Relaxed structures: Ti3AlC2

In Ti3AlC2, one C atom in 16 was replaced by N or Si. All runs used one cell of 48 atoms, in which the atoms and the lattice relaxed.

Ti3AlC2 (P63/mmc), relaxed in PBE (VASP):
{"group": "P6_3/mmc", "cell": {"a": 3.079, "c": 18.659}, "sites": [["Al", "2b", 0, 0, 0.25], ["C", "4f", "1/3", "2/3", 0.5694], ["Ti", "2a", 0, 0, 0], ["Ti", "4f", "1/3", "2/3", 0.1269]]}

N substituting for C in Ti3AlC2 (P63/mmc), 1 in 16, relaxed in PBE (VASP):
{"group": "P3m1", "cell": {"a": 6.153, "c": 18.613}, "sites": [["Al", "1b", "1/3", "2/3", 0.2511], ["Al", "1b", "1/3", "2/3", 0.7496], ["Al", "3d", 0.3313, 0.1656, 0.2506], ["Al", "3d", 0.3337, 0.1668, 0.7497], ["C", "1a", 0, 0, 0.0697], ["C", "1c", "2/3", "1/3", 0.5685], ["C", "1c", "2/3", "1/3", 0.9307], ["C", "3d", 0.1664, 0.3328, 0.5688], ["C", "3d", 0.1667, 0.3333, 0.9307], ["C", "3d", 0.5, 0, 0.4304], ["C", "3d", 0.5, 0.0001, 0.0698], ["N", "1a", 0, 0, 0.4305], ["Ti", "1a", 0, 0, 0.6269], ["Ti", "1a", 0, 0, 0.8729], ["Ti", "1b", "1/3", "2/3", 0.0002], ["Ti", "1b", "1/3", "2/3", 0.4996], ["Ti", "1c", "2/3", "1/3", 0.1277], ["Ti", "1c", "2/3", "1/3", 0.3722], ["Ti", "3d", 0, 0.5, 0.873], ["Ti", "3d", 0.1655, 0.331, 0.3733], ["Ti", "3d", 0.1666, 0.3332, 0.1275], ["Ti", "3d", 0.3334, 0.1667, 0.0002], ["Ti", "3d", 0.3335, 0.1668, 0.4997], ["Ti", "3d", 0.5002, 0.0004, 0.6265]]}

Si substituting for C in Ti3AlC2 (P63/mmc), 1 in 16, relaxed in PBE (VASP):
{"group": "P3m1", "cell": {"a": 6.217, "c": 18.72}, "sites": [["Al", "1b", "1/3", "2/3", 0.2431], ["Al", "1b", "1/3", "2/3", 0.7518], ["Al", "3d", 0.3315, 0.1657, 0.7511], ["Al", "3d", 0.3418, 0.1709, 0.2485], ["C", "1a", 0, 0, 0.0685], ["C", "1c", "2/3", "1/3", 0.5737], ["C", "1c", "2/3", "1/3", 0.9303], ["C", "3d", 0.0001, 0.5, 0.4318], ["C", "3d", 0.0003, 0.5001, 0.0682], ["C", "3d", 0.1667, 0.3334, 0.9304], ["C", "3d", 0.1674, 0.3348, 0.5716], ["Si", "1a", 0, 0, 0.4274], ["Ti", "1a", 0, 0, 0.6275], ["Ti", "1a", 0, 0, 0.8737], ["Ti", "1b", "1/3", "2/3", 0.5016], ["Ti", "1b", "1/3", "2/3", 0.9994], ["Ti", "1c", "2/3", "1/3", 0.1246], ["Ti", "1c", "2/3", "1/3", 0.375], ["Ti", "3d", 0, 0.5, 0.8735], ["Ti", "3d", 0.0041, 0.5021, 0.6299], ["Ti", "3d", 0.1664, 0.3329, 0.1253], ["Ti", "3d", 0.184, 0.368, 0.3671], ["Ti", "3d", 0.3333, 0.1666, 0.9993], ["Ti", "3d", 0.3504, 0.1752, 0.5045]]}
